Relaxed structures: Ca3Al2O6

Films of Ca3Al2O6 with (101) faces were cut to different thicknesses. Each has the bulk's composition, and bare surfaces. Indices refer to the conventional cell of the ordered crystal (I4/mmm). The in-plane lattice was held at the bulk's, and all atoms relaxed.

Ca3Al2O6 (I4/mmm), relaxed in r2SCAN+D4:
{"group": "I4/mmm", "cell": {"a": 3.648, "c": 18.832}, "sites": [["Al", "4e", 0, 0, 0.3977], ["Ca", "2a", 0, 0, 0], ["Ca", "4e", 0, 0, 0.1829], ["O", "4e", 0, 0, 0.303], ["O", "8g", 0, 0.5, 0.0831]]}

The (101) surface of Ca3Al2O6 (I4/mmm), 3.6 Å film, relaxed in HSE06:
11
Lattice="3.6535 0 0 -1.8268 9.6319 0 0 0 15.9917" pbc="T T F"
O 0 1.168 6.35
Al 1.827 1.552 6.708
O 1.827 3.268 7.109
Ca 1.827 5.463 7.527
O 0 7.368 7.633
Ca 1.827 8.93 7.996
O 1.827 0.86 8.358
Ca 0 2.765 8.464
O 0 4.96 8.882
Al 0 6.677 9.283
O 1.827 7.06 9.642

The (101) surface of Ca3Al2O6 (I4/mmm), 3.6 Å film, relaxed in PBEsol:
11
Lattice="3.6536 0 0 -1.8268 9.5718 0 0 0 15.9917" pbc="T T F"
O 0 1.154 6.354
Al 1.827 1.531 6.704
O 1.827 3.256 7.117
Ca 1.827 5.434 7.536
O 0 7.335 7.627
Ca 1.827 8.874 7.996
O 1.827 0.842 8.364
Ca 0 2.743 8.456
O 0 4.921 8.875
Al 0 6.646 9.288
O 1.827 7.023 9.638

The (101) surface of Ca3Al2O6 (I4/mmm), 3.6 Å film, relaxed in r2SCAN:
11
Lattice="3.6552 0 0 -1.8276 9.62 0 0 0 15.9917" pbc="T T F"
O 0 1.166 6.352
Al 1.828 1.545 6.706
O 1.828 3.264 7.11
Ca 1.828 5.46 7.521
O 0 7.362 7.632
Ca 1.828 8.919 7.996
O 1.828 0.856 8.36
Ca 0 2.759 8.471
O 0 4.954 8.882
Al 0 6.673 9.286
O 1.828 7.053 9.639

The (101) surface of Ca3Al2O6 (I4/mmm), 3.6 Å film, relaxed in r2SCAN+D4:
11
Lattice="3.6477 0 0 -1.8238 9.5922 0 0 0 15.9917" pbc="T T F"
O 0 1.155 6.349
Al 1.824 1.539 6.701
O 1.824 3.257 7.106
Ca 1.824 5.446 7.517
O 0 7.338 7.631
Ca 1.824 8.893 7.996
O 1.824 0.856 8.361
Ca 0 2.748 8.474
O 0 4.938 8.886
Al 0 6.656 9.291
O 1.824 7.039 9.643

The (101) surface of Ca3Al2O6 (I4/mmm), 7.2 Å film, relaxed in HSE06:
22
Lattice="3.6535 0 0 -1.8268 9.6319 0 0 0 19.5782" pbc="T T F"
O 0 1.244 6.316
Al 1.827 1.635 6.693
O 1.827 3.304 7.22
Ca 1.827 5.533 7.585
O 0 7.197 7.639
Ca 1.827 8.873 7.86
O 1.827 0.691 8.23
Ca 0 2.769 8.647
O 0 4.964 9.203
Al 0 6.738 9.464
O 1.827 7.099 9.53
O 0 0.428 10.048
Al 1.827 0.789 10.114
O 1.827 2.563 10.375
Ca 1.827 4.758 10.931
O 0 6.836 11.348
Ca 1.827 8.286 11.718
O 1.827 0.329 11.939
Ca 0 1.993 11.993
O 0 4.223 12.358
Al 0 5.892 12.885
O 1.827 6.283 13.262

The (101) surface of Ca3Al2O6 (I4/mmm), 7.2 Å film, relaxed in PBEsol:
22
Lattice="3.6536 0 0 -1.8268 9.5718 0 0 0 19.5782" pbc="T T F"
O 0 1.24 6.319
Al 1.827 1.628 6.686
O 1.827 3.299 7.237
Ca 1.827 5.504 7.601
O 0 7.161 7.638
Ca 1.827 8.82 7.86
O 1.827 0.675 8.226
Ca 0 2.751 8.65
O 0 4.928 9.206
Al 0 6.712 9.469
O 1.827 7.065 9.536
O 0 0.415 10.042
Al 1.827 0.768 10.109
O 1.827 2.552 10.372
Ca 1.827 4.729 10.929
O 0 6.805 11.352
Ca 1.827 8.232 11.718
O 1.827 0.318 11.94
Ca 0 1.976 11.977
O 0 4.181 12.341
Al 0 5.852 12.892
O 1.827 6.24 13.259

The (101) surface of Ca3Al2O6 (I4/mmm), 7.2 Å film, relaxed in r2SCAN:
22
Lattice="3.6552 0 0 -1.8276 9.62 0 0 0 19.5782" pbc="T T F"
O 0 1.245 6.316
Al 1.828 1.633 6.686
O 1.828 3.303 7.221
Ca 1.828 5.527 7.584
O 0 7.2 7.642
Ca 1.828 8.863 7.858
O 1.828 0.696 8.229
Ca 0 2.761 8.649
O 0 4.96 9.2
Al 0 6.737 9.467
O 1.828 7.092 9.534
O 0 0.425 10.045
Al 1.828 0.781 10.112
O 1.828 2.558 10.378
Ca 1.828 4.756 10.929
O 0 6.821 11.349
Ca 1.828 8.274 11.72
O 1.828 0.317 11.936
Ca 0 1.99 11.995
O 0 4.215 12.358
Al 0 5.885 12.892
O 1.828 6.272 13.263

The (101) surface of Ca3Al2O6 (I4/mmm), 7.2 Å film, relaxed in r2SCAN+D4:
22
Lattice="3.6477 0 0 -1.8238 9.5922 0 0 0 19.5782" pbc="T T F"
O 0 1.237 6.314
Al 1.824 1.626 6.684
O 1.824 3.294 7.222
Ca 1.824 5.512 7.582
O 0 7.179 7.639
Ca 1.824 8.837 7.857
O 1.824 0.695 8.23
Ca 0 2.751 8.652
O 0 4.944 9.202
Al 0 6.72 9.466
O 1.824 7.076 9.533
O 0 0.42 10.045
Al 1.824 0.776 10.112
O 1.824 2.552 10.376
Ca 1.824 4.745 10.926
O 0 6.801 11.348
Ca 1.824 8.251 11.722
O 1.824 0.317 11.939
Ca 0 1.984 11.996
O 0 4.201 12.356
Al 0 5.87 12.894
O 1.824 6.259 13.264

The (101) surface of Ca3Al2O6 (I4/mmm), 10.8 Å film, relaxed in HSE06:
33
Lattice="3.6535 0 0 -1.8268 9.6319 0 0 0 23.1647" pbc="T T F"
O 0 1.22 6.333
Al 1.827 1.616 6.72
O 1.827 3.274 7.266
Ca 1.827 5.496 7.574
O 0 7.141 7.613
Ca 1.827 8.857 7.849
O 1.827 0.663 8.249
Ca 0 2.743 8.718
O 0 4.923 9.233
Al 0 6.696 9.439
O 1.827 7.078 9.483
O 0 0.485 10.046
Al 1.827 0.802 10.128
O 1.827 2.559 10.497
Ca 1.827 4.83 10.993
O 0 6.728 11.309
Ca 1.827 8.228 11.582
O 1.827 0.097 11.855
Ca 0 1.995 12.172
O 0 4.266 12.668
Al 0 6.023 13.036
O 1.827 6.34 13.119
Al 1.827 0.129 13.725
O 1.827 9.379 13.682
O 1.827 1.901 13.931
Ca 1.827 4.082 14.446
O 0 6.162 14.916
Ca 1.827 7.6 15.316
Ca 0 1.329 15.591
O 0 9.316 15.552
O 0 3.551 15.898
Al 0 5.209 16.445
O 1.827 5.605 16.832

The (101) surface of Ca3Al2O6 (I4/mmm), 10.8 Å film, relaxed in PBEsol:
33
Lattice="3.6536 0 0 -1.8268 9.5718 0 0 0 23.1647" pbc="T T F"
O 0 1.221 6.336
Al 1.827 1.613 6.714
O 1.827 3.272 7.287
Ca 1.827 5.472 7.589
O 0 7.105 7.61
Ca 1.827 8.809 7.852
O 1.827 0.65 8.245
Ca 0 2.729 8.722
O 0 4.89 9.241
Al 0 6.672 9.443
O 1.827 7.047 9.485
O 0 0.476 10.04
Al 1.827 0.789 10.124
O 1.827 2.554 10.5
Ca 1.827 4.798 10.993
O 0 6.694 11.313
Ca 1.827 8.177 11.582
O 1.827 0.088 11.852
Ca 0 1.984 12.172
O 0 4.228 12.665
Al 0 5.993 13.04
O 1.827 6.306 13.124
Al 1.827 0.111 13.722
O 1.827 9.307 13.679
O 1.827 1.893 13.924
Ca 1.827 4.054 14.443
O 0 6.132 14.92
Ca 1.827 7.545 15.313
Ca 0 1.31 15.576
O 0 9.249 15.554
O 0 3.511 15.878
Al 0 5.169 16.45
O 1.827 5.562 16.828

The (101) surface of Ca3Al2O6 (I4/mmm), 10.8 Å film, relaxed in r2SCAN:
33
Lattice="3.6552 0 0 -1.8276 9.62 0 0 0 23.1647" pbc="T T F"
O 0 1.224 6.331
Al 1.828 1.617 6.711
O 1.828 3.275 7.264
Ca 1.828 5.493 7.571
O 0 7.147 7.615
Ca 1.828 8.85 7.848
O 1.828 0.673 8.247
Ca 0 2.737 8.716
O 0 4.92 9.229
Al 0 6.695 9.441
O 1.828 7.068 9.484
O 0 0.479 10.042
Al 1.828 0.796 10.126
O 1.828 2.557 10.496
Ca 1.828 4.823 10.99
O 0 6.719 11.31
Ca 1.828 8.218 11.582
O 1.828 0.098 11.854
Ca 0 1.993 12.175
O 0 4.259 12.669
Al 0 6.02 13.039
O 1.828 6.338 13.123
Al 1.828 0.122 13.724
O 1.828 9.368 13.681
O 1.828 1.896 13.936
Ca 1.828 4.079 14.449
O 0 6.144 14.917
Ca 1.828 7.587 15.317
O 0 9.29 15.55
Ca 0 1.323 15.594
O 0 3.541 15.9
Al 0 5.2 16.453
O 1.828 5.592 16.834

The (101) surface of Ca3Al2O6 (I4/mmm), 10.8 Å film, relaxed in r2SCAN+D4:
33
Lattice="3.6477 0 0 -1.8238 9.5922 0 0 0 23.1647" pbc="T T F"
O 0 1.217 6.331
Al 1.824 1.611 6.712
O 1.824 3.268 7.269
Ca 1.824 5.479 7.572
O 0 7.127 7.615
Ca 1.824 8.824 7.849
O 1.824 0.672 8.25
Ca 0 2.728 8.721
O 0 4.905 9.234
Al 0 6.679 9.443
O 1.824 7.053 9.486
O 0 0.475 10.043
Al 1.824 0.792 10.127
O 1.824 2.551 10.498
Ca 1.824 4.809 10.99
O 0 6.701 11.31
Ca 1.824 8.195 11.582
O 1.824 0.096 11.854
Ca 0 1.987 12.175
O 0 4.245 12.667
Al 0 6.005 13.037
O 1.824 6.322 13.121
Al 1.824 0.118 13.722
O 1.824 9.336 13.679
O 1.824 1.892 13.931
Ca 1.824 4.069 14.443
O 0 6.125 14.915
Ca 1.824 7.565 15.315
O 0 9.262 15.55
Ca 0 1.318 15.592
O 0 3.529 15.896
Al 0 5.185 16.453
O 1.824 5.579 16.834
